Relaxed structures: HfZrTiN3

In HfZrTiN3, every Zr atom was replaced by Mo or W. Each began in the structure of HfZrTiN3, and the atoms and the lattice relaxed within its symmetry.

HfZrTiN3 (P-3m1), relaxed in r2SCAN (our DFT code):
{"group": "P-3m1", "cell": {"a": 3.161, "c": 15.376}, "sites": [["Hf", "1a", 0, 0, 0], ["Hf", "1b", 0, 0, 0.5], ["N", "2c", 0, 0, 0.2618], ["N", "2d", "1/3", "2/3", 0.4173], ["N", "2d", "1/3", "2/3", 0.9165], ["Ti", "2d", "1/3", "2/3", 0.6645], ["Zr", "2d", "1/3", "2/3", 0.1752]]}

HfZrTiN3 (P-3m1), relaxed in PBEsol (our DFT code):
{"group": "P-3m1", "cell": {"a": 3.139, "c": 15.277}, "sites": [["Hf", "1a", 0, 0, 0], ["Hf", "1b", 0, 0, 0.5], ["N", "2c", 0, 0, 0.2619], ["N", "2d", "1/3", "2/3", 0.4162], ["N", "2d", "1/3", "2/3", 0.9156], ["Ti", "2d", "1/3", "2/3", 0.6639], ["Zr", "2d", "1/3", "2/3", 0.1749]]}

HfZrTiN3 (P-3m1), relaxed in r2SCAN+D3(BJ) (our DFT code):
{"group": "P-3m1", "cell": {"a": 3.149, "c": 15.324}, "sites": [["Hf", "1a", 0, 0, 0], ["Hf", "1b", 0, 0, 0.5], ["N", "2c", 0, 0, 0.262], ["N", "2d", "1/3", "2/3", 0.417], ["N", "2d", "1/3", "2/3", 0.9163], ["Ti", "2d", "1/3", "2/3", 0.6643], ["Zr", "2d", "1/3", "2/3", 0.1752]]}

HfZrTiN3 (P-3m1), relaxed in MS-PBEl (VASP):
{"group": "P-3m1", "cell": {"a": 3.16, "c": 15.402}, "sites": [["Hf", "1a", 0, 0, 0], ["Hf", "1b", 0, 0, 0.5], ["N", "2c", 0, 0, 0.2617], ["N", "2d", "1/3", "2/3", 0.4172], ["N", "2d", "1/3", "2/3", 0.9169], ["Ti", "2d", "1/3", "2/3", 0.664], ["Zr", "2d", "1/3", "2/3", 0.1744]]}

HfZrTiN3 (P-3m1), relaxed in HSE06 (our DFT code):
{"group": "P-3m1", "cell": {"a": 3.147, "c": 15.323}, "sites": [["Hf", "1a", 0, 0, 0], ["Hf", "1b", 0, 0, 0.5], ["N", "2c", 0, 0, 0.2622], ["N", "2d", "1/3", "2/3", 0.4163], ["N", "2d", "1/3", "2/3", 0.9159], ["Ti", "2d", "1/3", "2/3", 0.6645], ["Zr", "2d", "1/3", "2/3", 0.1754]]}

HfZrTiN3 (P-3m1), relaxed in HSEsol (our DFT code):
{"group": "P-3m1", "cell": {"a": 3.126, "c": 15.233}, "sites": [["Hf", "1a", 0, 0, 0], ["Hf", "1b", 0, 0, 0.5], ["N", "2c", 0, 0, 0.2625], ["N", "2d", "1/3", "2/3", 0.416], ["N", "2d", "1/3", "2/3", 0.9158], ["Ti", "2d", "1/3", "2/3", 0.6642], ["Zr", "2d", "1/3", "2/3", 0.1754]]}

HfMoTiN3 (P-3m1), unstable to distortion according to a learned potential, relaxed in PBEsol (our DFT code):
{"group": "P-3m1", "cell": {"a": 3.076, "c": 14.926}, "sites": [["Hf", "1a", 0, 0, 0], ["Hf", "1b", 0, 0, 0.5], ["Mo", "2d", "1/3", "2/3", 0.171], ["N", "2c", 0, 0, 0.2542], ["N", "2d", "1/3", "2/3", 0.4107], ["N", "2d", "1/3", "2/3", 0.9149], ["Ti", "2d", "1/3", "2/3", 0.6693]]}

HfMoTiN3 (P-3m1), unstable to distortion according to a learned potential, relaxed in r2SCAN+D3(BJ) (our DFT code):
{"group": "P-3m1", "cell": {"a": 3.088, "c": 14.965}, "sites": [["Hf", "1a", 0, 0, 0], ["Hf", "1b", 0, 0, 0.5], ["Mo", "2d", "1/3", "2/3", 0.171], ["N", "2c", 0, 0, 0.2554], ["N", "2d", "1/3", "2/3", 0.4115], ["N", "2d", "1/3", "2/3", 0.9164], ["Ti", "2d", "1/3", "2/3", 0.6698]]}

HfMoTiN3 (P-3m1), unstable to distortion according to a learned potential, relaxed in MS-PBEl (VASP):
{"group": "P-3m1", "cell": {"a": 3.097, "c": 15.044}, "sites": [["Hf", "1a", 0, 0, 0], ["Hf", "1b", 0, 0, 0.5], ["Mo", "2d", "1/3", "2/3", 0.1699], ["N", "2c", 0, 0, 0.2551], ["N", "2d", "1/3", "2/3", 0.4117], ["N", "2d", "1/3", "2/3", 0.9171], ["Ti", "2d", "1/3", "2/3", 0.6692]]}

HfMoTiN3 (P-3m1), unstable to distortion according to a learned potential, relaxed in HSE06 (our DFT code):
{"group": "P-3m1", "cell": {"a": 3.084, "c": 14.94}, "sites": [["Hf", "1a", 0, 0, 0], ["Hf", "1b", 0, 0, 0.5], ["Mo", "2d", "1/3", "2/3", 0.1706], ["N", "2c", 0, 0, 0.2563], ["N", "2d", "1/3", "2/3", 0.41], ["N", "2d", "1/3", "2/3", 0.9164], ["Ti", "2d", "1/3", "2/3", 0.6708]]}

HfMoTiN3 (P-3m1), unstable to distortion according to a learned potential, relaxed in HSEsol (our DFT code):
{"group": "P-3m1", "cell": {"a": 3.059, "c": 14.893}, "sites": [["Hf", "1a", 0, 0, 0], ["Hf", "1b", 0, 0, 0.5], ["Mo", "2d", "1/3", "2/3", 0.1702], ["N", "2c", 0, 0, 0.2559], ["N", "2d", "1/3", "2/3", 0.4098], ["N", "2d", "1/3", "2/3", 0.916], ["Ti", "2d", "1/3", "2/3", 0.6699]]}

HfWTiN3 (P-3m1), unstable to distortion according to a learned potential, relaxed in PBEsol (our DFT code):
{"group": "P-3m1", "cell": {"a": 3.077, "c": 14.936}, "sites": [["Hf", "1a", 0, 0, 0], ["Hf", "1b", 0, 0, 0.5], ["N", "2c", 0, 0, 0.2527], ["N", "2d", "1/3", "2/3", 0.4109], ["N", "2d", "1/3", "2/3", 0.9132], ["Ti", "2d", "1/3", "2/3", 0.6684], ["W", "2d", "1/3", "2/3", 0.1711]]}

HfWTiN3 (P-3m1), unstable to distortion according to a learned potential, relaxed in r2SCAN+D3(BJ) (our DFT code):
{"group": "P-3m1", "cell": {"a": 3.084, "c": 14.979}, "sites": [["Hf", "1a", 0, 0, 0], ["Hf", "1b", 0, 0, 0.5], ["N", "2c", 0, 0, 0.2531], ["N", "2d", "1/3", "2/3", 0.4114], ["N", "2d", "1/3", "2/3", 0.9145], ["Ti", "2d", "1/3", "2/3", 0.6684], ["W", "2d", "1/3", "2/3", 0.1708]]}

HfWTiN3 (P-3m1), unstable to distortion according to a learned potential, relaxed in MS-PBEl (VASP):
{"group": "P-3m1", "cell": {"a": 3.096, "c": 15.031}, "sites": [["Hf", "1a", 0, 0, 0], ["Hf", "1b", 0, 0, 0.5], ["N", "2c", 0, 0, 0.2525], ["N", "2d", "1/3", "2/3", 0.4116], ["N", "2d", "1/3", "2/3", 0.9152], ["Ti", "2d", "1/3", "2/3", 0.6682], ["W", "2d", "1/3", "2/3", 0.1699]]}

HfWTiN3 (P-3m1), unstable to distortion according to a learned potential, relaxed in HSE06 (our DFT code):
{"group": "P-3m1", "cell": {"a": 3.072, "c": 15.052}, "sites": [["Hf", "1a", 0, 0, 0], ["Hf", "1b", 0, 0, 0.5], ["N", "2c", 0, 0, 0.2539], ["N", "2d", "1/3", "2/3", 0.4105], ["N", "2d", "1/3", "2/3", 0.9143], ["Ti", "2d", "1/3", "2/3", 0.6684], ["W", "2d", "1/3", "2/3", 0.1702]]}

HfWTiN3 (P-3m1), unstable to distortion according to a learned potential, relaxed in HSEsol (our DFT code):
{"group": "P-3m1", "cell": {"a": 3.052, "c": 14.959}, "sites": [["Hf", "1a", 0, 0, 0], ["Hf", "1b", 0, 0, 0.5], ["N", "2c", 0, 0, 0.254], ["N", "2d", "1/3", "2/3", 0.4104], ["N", "2d", "1/3", "2/3", 0.914], ["Ti", "2d", "1/3", "2/3", 0.6682], ["W", "2d", "1/3", "2/3", 0.1703]]}

HfWTiN3 (P-3m1), held on the lattice of HfZrTiN3, relaxed in r2SCAN (our DFT code):
{"group": "P-3m1", "cell": {"a": 3.161, "c": 15.376}, "sites": [["Hf", "1a", 0, 0, 0], ["Hf", "1b", 0, 0, 0.5], ["N", "2c", 0, 0, 0.251], ["N", "2d", "1/3", "2/3", 0.4124], ["N", "2d", "1/3", "2/3", 0.9156], ["Ti", "2d", "1/3", "2/3", 0.669], ["W", "2d", "1/3", "2/3", 0.1705]]}

HfWTiN3 (P-3m1), held on the lattice of HfZrTiN3, relaxed in PBEsol (our DFT code):
{"group": "P-3m1", "cell": {"a": 3.139, "c": 15.277}, "sites": [["Hf", "1a", 0, 0, 0], ["Hf", "1b", 0, 0, 0.5], ["N", "2c", 0, 0, 0.2508], ["N", "2d", "1/3", "2/3", 0.4115], ["N", "2d", "1/3", "2/3", 0.9139], ["Ti", "2d", "1/3", "2/3", 0.6686], ["W", "2d", "1/3", "2/3", 0.1707]]}

HfWTiN3 (P-3m1), held on the lattice of HfZrTiN3, relaxed in r2SCAN+D3(BJ) (our DFT code):
{"group": "P-3m1", "cell": {"a": 3.149, "c": 15.324}, "sites": [["Hf", "1a", 0, 0, 0], ["Hf", "1b", 0, 0, 0.5], ["N", "2c", 0, 0, 0.2513], ["N", "2d", "1/3", "2/3", 0.4122], ["N", "2d", "1/3", "2/3", 0.9154], ["Ti", "2d", "1/3", "2/3", 0.6688], ["W", "2d", "1/3", "2/3", 0.1705]]}

HfWTiN3 (P-3m1), held on the lattice of HfZrTiN3, relaxed in MS-PBEl (VASP):
{"group": "P-3m1", "cell": {"a": 3.16, "c": 15.402}, "sites": [["Hf", "1a", 0, 0, 0], ["Hf", "1b", 0, 0, 0.5], ["N", "2c", 0, 0, 0.2503], ["N", "2d", "1/3", "2/3", 0.4124], ["N", "2d", "1/3", "2/3", 0.9163], ["Ti", "2d", "1/3", "2/3", 0.6685], ["W", "2d", "1/3", "2/3", 0.1695]]}

HfWTiN3 (P-3m1), held on the lattice of HfZrTiN3, relaxed in HSE06 (our DFT code):
{"group": "P-3m1", "cell": {"a": 3.147, "c": 15.323}, "sites": [["Hf", "1a", 0, 0, 0], ["Hf", "1b", 0, 0, 0.5], ["N", "2c", 0, 0, 0.2521], ["N", "2d", "1/3", "2/3", 0.4112], ["N", "2d", "1/3", "2/3", 0.9151], ["Ti", "2d", "1/3", "2/3", 0.6691], ["W", "2d", "1/3", "2/3", 0.1697]]}

HfWTiN3 (P-3m1), held on the lattice of HfZrTiN3, relaxed in HSEsol (our DFT code):
{"group": "P-3m1", "cell": {"a": 3.126, "c": 15.233}, "sites": [["Hf", "1a", 0, 0, 0], ["Hf", "1b", 0, 0, 0.5], ["N", "2c", 0, 0, 0.2523], ["N", "2d", "1/3", "2/3", 0.411], ["N", "2d", "1/3", "2/3", 0.9147], ["Ti", "2d", "1/3", "2/3", 0.669], ["W", "2d", "1/3", "2/3", 0.1697]]}
